Relaxed structures: Ni3Fe

The amount of Cu in Ni3Fe was varied, by putting it in place of one Ni atom (next to 2 Fe and 10 Ni) in cells of 32, 16 and 8 atoms. In each cell the atoms and the lattice relaxed.

Cu substituting for Ni (next to 2 Fe and 10 Ni) in Ni3Fe (Cmmm), 4.17% Cu, spin-polarized, relaxed in PBEsol (VASP):
{"group": "Fmmm", "cell": {"a": 9.858, "b": 9.871, "c": 13.99}, "sites": [["Cu", "4b", 0, 0, 0.5], ["Fe", "8c", 0, 0.25, 0.25], ["Fe", "8e", 0.25, 0.25, 0], ["Fe", "8g", 0.2479, 0, 0], ["Fe", "8i", 0, 0, 0.2506], ["Ni", "4a", 0, 0, 0], ["Ni", "8d", 0.25, 0, 0.25], ["Ni", "8f", 0.25, 0.25, 0.25], ["Ni", "8h", 0, 0.2486, 0], ["Ni", "32p", 0.1249, 0.125, 0.1252], ["Ni", "32p", 0.126, 0.1255, 0.3744]]}

Cu substituting for Ni (next to 2 Fe and 10 Ni) in Ni3Fe (Cmmm), 8.33% Cu, spin-polarized, relaxed in PBEsol (VASP):
{"group": "Fmmm", "cell": {"a": 4.936, "b": 9.878, "c": 13.982}, "sites": [["Cu", "4a", 0, 0, 0], ["Fe", "8h", 0, 0.2475, 0.5], ["Fe", "8i", 0, 0, 0.2495], ["Ni", "4b", 0, 0, 0.5], ["Ni", "8c", 0, 0.25, 0.25], ["Ni", "32p", 0.2491, 0.1259, 0.3743]]}

Cu substituting for Ni (next to 2 Fe and 10 Ni) in Ni3Fe (Cmmm), 16.7% Cu, spin-polarized, relaxed in PBEsol (VASP):
8
Lattice="4.9643 0 0 0 0 4.9571 2.4822 -3.4812 2.4786" pbc="T T T"
Fe 0 0 1.239
Cu 2.482 0 1.239
Ni 1.241 -1.741 2.479
Ni 3.723 -1.741 2.479
Fe 0 0 3.718
Ni 2.482 0 3.718
Ni 1.241 -1.741 4.957
Ni 3.723 -1.741 4.957
